Hexagonal Ni3Cu5In4 from first principles

The starting structure is that of Cu2Cd (P63/mmc), with the Cu on one of its sites replaced by Ni, and Cd replaced by In.

Method
VASP relaxed the atoms and the lattice in PBE, with PBE PAW potentials (Ni_pv, Cu, In_d), a 520 eV cutoff, Gaussian smearing of 0.1 eV and 6×6×2 k-points along the computed cell's own vectors. The spins are collinear and spin–orbit coupling is left out, so no moment has an orbital part. An atom's moment is the part within a sphere round it, so the atoms' moments needn't add up to the cell's.

Computing times, on virtual CPUs of a shared Intel Xeon server
Method | k-points | Work | Runs | Total CPU time
PBE (VASP) | 6×6×2 | 1 cell of 24 atoms, relaxed | 4 | 7 h
A total includes any relaxation, mostly from another method's geometry, and further runs for band edges, spin states, other properties or references, whose cells and meshes can differ.

The PBE formation energy is against the pure elements, each relaxed by the same method, and has no fitted corrections. In a test on known compounds, such values lay typically 0.05 eV per atom from measured enthalpies, and over 0.18 in one case of ten. It doesn't show whether the crystal is stable against other compounds.

Results
Net spin moment of the 24-atom cell: PBE gives 0.00 μB
Formation energy: PBE gives −0.017 eV/atom
Volume: PBE gives 14.79 Å³ per atom

In PBE the state given has no atom with a moment of 0.1 μB or more, and no gap or one of under 0.1 eV. Its spins started with sizes of 1.5 μB on Ni. The crystal was first relaxed from a start with parallel spins, and two other patterns of signs were then tried at that geometry. Both ended with much the same moments as the first. An order that wasn't tried may lie lower. The relaxation kept the symmetry of the atoms and their starting spins. Any distortions of under 0.02 Å were then averaged out.

Structure
The crystal is hexagonal (P63/mmc). Its 24-atom cell in extended XYZ format, in Å:
24
Lattice="5.0489 0 0 -2.5245 4.3725 0 0 0 16.0812" pbc="T T T"
Ni 2.524 2.941 12.061
Ni 0 1.432 4.02
Ni -1.285 3.657 4.02
Ni 1.24 0.716 12.061
Ni 3.809 0.716 12.061
Ni 1.285 3.657 4.02
Cu 2.524 1.457 14.039
Cu 2.524 0 8.041
Cu 2.524 1.457 10.083
Cu -1.262 2.186 8.041
Cu 1.262 2.186 8.041
Cu 0 2.915 5.999
Cu -1.262 2.186 0
Cu 1.262 2.186 0
Cu 0 2.915 2.042
Cu 2.524 0 0
In 0 2.915 13.504
In 0 0 9.628
In 2.524 1.457 2.577
In 0 0 6.453
In 0 0 14.494
In 0 0 1.587
In 0 2.915 10.618
In 2.524 1.457 5.463

Spin moments in μB, in the same order of atoms:
PBE: 0.00 0.00 0.00 0.00 0.00 0.00 0.00 0.00 0.00 0.00 0.00 0.00 0.00 0.00 0.00 0.00 0.00 0.00 0.00 0.00 0.00 0.00 0.00 0.00